Relaxed structures: FeAuF6

Biaxial strain was applied to FeAuF6 in the (10-10) plane. Positive strain is tensile. The atoms and the rest of the lattice relaxed, so that the only stress is the imposed one.

FeAuF6 (R-3), spin-polarized, relaxed in HSE06:
{"group": "R-3", "cell": {"a": 5.39, "c": 13.912}, "sites": [["Au", "3a", 0, 0, 0], ["F", "18f", 0.0156, 0.6043, 0.2463], ["Fe", "3b", 0, 0, 0.5]]}

FeAuF6 (R-3), -1.6% biaxial strain in the (10-10) plane, spin-polarized, relaxed in HSE06:
{"group": "P-1", "cell": {"a": 5.305, "b": 5.396, "c": 5.486, "alpha": 61.59, "beta": 61.14, "gamma": 60.72}, "sites": [["Au", "1a", 0, 0, 0], ["F", "2i", 0.1543, 0.3661, 0.7415], ["F", "2i", 0.264, 0.8406, 0.2625], ["F", "2i", 0.3682, 0.7349, 0.7419], ["Fe", "1h", 0.5, 0.5, 0.5]]}

FeAuF6 (R-3), -1.6% biaxial strain in the (10-10) plane, spin-polarized, relaxed in PBEsol:
{"group": "P-1", "cell": {"a": 5.334, "b": 5.428, "c": 5.484, "alpha": 61.49, "beta": 60.98, "gamma": 60.82}, "sites": [["Au", "1a", 0, 0, 0], ["F", "2i", 0.1675, 0.3628, 0.7369], ["F", "2i", 0.2695, 0.8259, 0.2668], ["F", "2i", 0.3646, 0.7279, 0.7387], ["Fe", "1h", 0.5, 0.5, 0.5]]}

FeAuF6 (R-3), -1.6% biaxial strain in the (10-10) plane, spin-polarized, relaxed in r2SCAN:
{"group": "P-1", "cell": {"a": 5.097, "b": 5.197, "c": 5.464, "alpha": 62.9, "beta": 62.31, "gamma": 61.01}, "sites": [["Au", "1a", 0, 0, 0], ["F", "2i", 0.1283, 0.3953, 0.7393], ["F", "2i", 0.2675, 0.8635, 0.2656], ["F", "2i", 0.3982, 0.7332, 0.7393], ["Fe", "1h", 0.5, 0.5, 0.5]]}

FeAuF6 (R-3), -1.6% biaxial strain in the (10-10) plane, spin-polarized, relaxed in r2SCAN+rVV10:
{"group": "P-1", "cell": {"a": 4.931, "b": 5.043, "c": 5.437, "alpha": 63.81, "beta": 63.17, "gamma": 61.19}, "sites": [["Au", "1a", 0, 0, 0], ["F", "2i", 0.1092, 0.4136, 0.7393], ["F", "2i", 0.2686, 0.881, 0.2663], ["F", "2i", 0.4172, 0.7332, 0.7391], ["Fe", "1h", 0.5, 0.5, 0.5]]}

FeAuF6 (R-3), -0.8% biaxial strain in the (10-10) plane, spin-polarized, relaxed in HSE06:
{"group": "P-1", "cell": {"a": 5.348, "b": 5.394, "c": 5.535, "alpha": 61.37, "beta": 61.14, "gamma": 60.36}, "sites": [["Au", "1a", 0, 0, 0], ["F", "2i", 0.1597, 0.3621, 0.7403], ["F", "2i", 0.2627, 0.8378, 0.2619], ["F", "2i", 0.3632, 0.7364, 0.7405], ["Fe", "1h", 0.5, 0.5, 0.5]]}

FeAuF6 (R-3), -0.8% biaxial strain in the (10-10) plane, spin-polarized, relaxed in PBEsol:
{"group": "P-1", "cell": {"a": 5.378, "b": 5.425, "c": 5.535, "alpha": 61.22, "beta": 60.97, "gamma": 60.39}, "sites": [["Au", "1a", 0, 0, 0], ["F", "2i", 0.1735, 0.3584, 0.7354], ["F", "2i", 0.2682, 0.8234, 0.2664], ["F", "2i", 0.3592, 0.7301, 0.7365], ["Fe", "1h", 0.5, 0.5, 0.5]]}

FeAuF6 (R-3), -0.8% biaxial strain in the (10-10) plane, spin-polarized, relaxed in r2SCAN:
{"group": "P-1", "cell": {"a": 5.138, "b": 5.188, "c": 5.515, "alpha": 62.58, "beta": 62.29, "gamma": 60.5}, "sites": [["Au", "1a", 0, 0, 0], ["F", "2i", 0.1328, 0.3929, 0.7377], ["F", "2i", 0.2656, 0.8631, 0.2648], ["F", "2i", 0.3944, 0.7346, 0.7377], ["Fe", "1h", 0.5, 0.5, 0.5]]}

FeAuF6 (R-3), -0.8% biaxial strain in the (10-10) plane, spin-polarized, relaxed in r2SCAN+rVV10:
{"group": "P-1", "cell": {"a": 4.971, "b": 5.026, "c": 5.489, "alpha": 63.45, "beta": 63.13, "gamma": 60.57}, "sites": [["Au", "1a", 0, 0, 0], ["F", "2i", 0.1127, 0.4129, 0.7377], ["F", "2i", 0.2663, 0.8825, 0.2651], ["F", "2i", 0.4147, 0.7346, 0.7374], ["Fe", "1h", 0.5, 0.5, 0.5]]}

FeAuF6 (R-3), +0.8% biaxial strain in the (10-10) plane, spin-polarized, relaxed in HSE06:
{"group": "P-1", "cell": {"a": 5.387, "b": 5.392, "c": 5.595, "alpha": 61.65, "beta": 61.66, "gamma": 60.55}, "sites": [["Au", "1a", 0, 0, 0], ["F", "2i", 0.1716, 0.7376, 0.7383], ["F", "2i", 0.2607, 0.6477, 0.261], ["F", "2i", 0.3522, 0.1707, 0.7373], ["Fe", "1h", 0.5, 0.5, 0.5]]}

FeAuF6 (R-3), +0.8% biaxial strain in the (10-10) plane, spin-polarized, relaxed in PBEsol:
{"group": "P-1", "cell": {"a": 5.41, "b": 5.416, "c": 5.591, "alpha": 61.54, "beta": 61.55, "gamma": 60.63}, "sites": [["Au", "1a", 0, 0, 0], ["F", "2i", 0.1862, 0.7318, 0.7336], ["F", "2i", 0.2658, 0.6514, 0.2663], ["F", "2i", 0.3484, 0.1846, 0.7311], ["Fe", "1h", 0.5, 0.5, 0.5]]}

FeAuF6 (R-3), +0.8% biaxial strain in the (10-10) plane, spin-polarized, relaxed in r2SCAN:
{"group": "P-1", "cell": {"a": 5.162, "b": 5.173, "c": 5.57, "alpha": 62.91, "beta": 62.94, "gamma": 60.69}, "sites": [["Au", "1a", 0, 0, 0], ["F", "2i", 0.1419, 0.7359, 0.7346], ["F", "2i", 0.2622, 0.6129, 0.2632], ["F", "2i", 0.3862, 0.1413, 0.7343], ["Fe", "1h", 0.5, 0.5, 0.5]]}

FeAuF6 (R-3), +0.8% biaxial strain in the (10-10) plane, spin-polarized, relaxed in r2SCAN+rVV10:
{"group": "P-1", "cell": {"a": 4.983, "b": 4.999, "c": 5.539, "alpha": 63.84, "beta": 63.87, "gamma": 60.8}, "sites": [["Au", "1a", 0, 0, 0], ["F", "2i", 0.1206, 0.7352, 0.7342], ["F", "2i", 0.2616, 0.5907, 0.2633], ["F", "2i", 0.4085, 0.1197, 0.7347], ["Fe", "1h", 0.5, 0.5, 0.5]]}

FeAuF6 (R-3), +1.6% biaxial strain in the (10-10) plane, spin-polarized, relaxed in HSE06:
{"group": "P-1", "cell": {"a": 5.385, "b": 5.392, "c": 5.606, "alpha": 62.15, "beta": 62.17, "gamma": 61.1}, "sites": [["Au", "1a", 0, 0, 0], ["F", "2i", 0.1779, 0.7375, 0.7376], ["F", "2i", 0.2598, 0.6534, 0.2606], ["F", "2i", 0.3462, 0.1763, 0.7357], ["Fe", "1h", 0.5, 0.5, 0.5]]}

FeAuF6 (R-3), +1.6% biaxial strain in the (10-10) plane, spin-polarized, relaxed in PBEsol:
{"group": "P-1", "cell": {"a": 5.401, "b": 5.412, "c": 5.598, "alpha": 62.1, "beta": 62.12, "gamma": 61.24}, "sites": [["Au", "1a", 0, 0, 0], ["F", "2i", 0.1932, 0.7308, 0.7335], ["F", "2i", 0.2645, 0.657, 0.2667], ["F", "2i", 0.3426, 0.1899, 0.728], ["Fe", "1h", 0.5, 0.5, 0.5]]}

FeAuF6 (R-3), +1.6% biaxial strain in the (10-10) plane, spin-polarized, relaxed in r2SCAN:
{"group": "P-1", "cell": {"a": 5.147, "b": 5.169, "c": 5.576, "alpha": 63.51, "beta": 63.56, "gamma": 61.35}, "sites": [["Au", "1a", 0, 0, 0], ["F", "2i", 0.1471, 0.7353, 0.7336], ["F", "2i", 0.2602, 0.6166, 0.2631], ["F", "2i", 0.382, 0.1454, 0.7327], ["Fe", "1h", 0.5, 0.5, 0.5]]}

FeAuF6 (R-3), +1.6% biaxial strain in the (10-10) plane, spin-polarized, relaxed in r2SCAN+rVV10:
{"group": "P-1", "cell": {"a": 4.962, "b": 4.99, "c": 5.543, "alpha": 64.51, "beta": 64.58, "gamma": 61.55}, "sites": [["Au", "1a", 0, 0, 0], ["F", "2i", 0.1246, 0.7345, 0.733], ["F", "2i", 0.2596, 0.5936, 0.2626], ["F", "2i", 0.4051, 0.1229, 0.7329], ["Fe", "1h", 0.5, 0.5, 0.5]]}

FeAuF6 (R-3), +1.6% biaxial strain in the (10-10) plane, other dimensions held, spin-polarized, relaxed in HSE06:
{"group": "P-1", "cell": {"a": 5.413, "b": 5.413, "c": 5.646, "alpha": 61.61, "beta": 61.61, "gamma": 60.79}, "sites": [["Au", "1a", 0, 0, 0], ["F", "2i", 0.1823, 0.7328, 0.7431], ["F", "2i", 0.2553, 0.6592, 0.2659], ["F", "2i", 0.3468, 0.1757, 0.7354], ["Fe", "1h", 0.5, 0.5, 0.5]]}

FeAuF6 (R-3), +1.6% biaxial strain in the (10-10) plane, other dimensions held, spin-polarized, relaxed in PBEsol:
{"group": "P-1", "cell": {"a": 5.443, "b": 5.443, "c": 5.646, "alpha": 61.44, "beta": 61.44, "gamma": 60.79}, "sites": [["Au", "1a", 0, 0, 0], ["F", "2i", 0.199, 0.7269, 0.7381], ["F", "2i", 0.2602, 0.6646, 0.2724], ["F", "2i", 0.3411, 0.1909, 0.7288], ["Fe", "1h", 0.5, 0.5, 0.5]]}

FeAuF6 (R-3), +1.6% biaxial strain in the (10-10) plane, other dimensions held, spin-polarized, relaxed in r2SCAN:
{"group": "P-1", "cell": {"a": 5.201, "b": 5.201, "c": 5.63, "alpha": 62.73, "beta": 62.73, "gamma": 60.79}, "sites": [["Au", "1a", 0, 0, 0], ["F", "2i", 0.1511, 0.7334, 0.7371], ["F", "2i", 0.2587, 0.6229, 0.2669], ["F", "2i", 0.3807, 0.146, 0.7328], ["Fe", "1h", 0.5, 0.5, 0.5]]}

FeAuF6 (R-3), +1.6% biaxial strain in the (10-10) plane, other dimensions held, spin-polarized, relaxed in r2SCAN+rVV10:
{"group": "P-1", "cell": {"a": 5.032, "b": 5.032, "c": 5.605, "alpha": 63.56, "beta": 63.56, "gamma": 60.79}, "sites": [["Au", "1a", 0, 0, 0], ["F", "2i", 0.1284, 0.734, 0.7359], ["F", "2i", 0.2595, 0.6001, 0.266], ["F", "2i", 0.403, 0.1239, 0.733], ["Fe", "1h", 0.5, 0.5, 0.5]]}
